Relaxed structures: Si2CGe

In Si2CGe, every Si atom was replaced by Sn or Pb. Each began in the structure of Si2CGe, and the atoms and the lattice relaxed within its symmetry.

Si2CGe (Pmn21), relaxed in revTPSS (VASP):
{"group": "Pmn2_1", "cell": {"a": 3.349, "b": 7.206, "c": 4.866}, "sites": [["C", "2a", 0, 0.0918, 0.9953], ["Ge", "2a", 0, 0.6372, 0.9822], ["Si", "2a", 0, 0.3276, 0.8154], ["Si", "2a", 0, 0.9107, 0.7071]]}

Pb2CGe (Pmn21), relaxed in revTPSS (VASP):
{"group": "Pmn2_1", "cell": {"a": 4.05, "b": 8.407, "c": 5.873}, "sites": [["C", "2a", 0, 0.099, 0.9952], ["Ge", "2a", 0, 0.6351, 0.993], ["Pb", "2a", 0, 0.3392, 0.7982], ["Pb", "2a", 0, 0.9006, 0.7136]]}
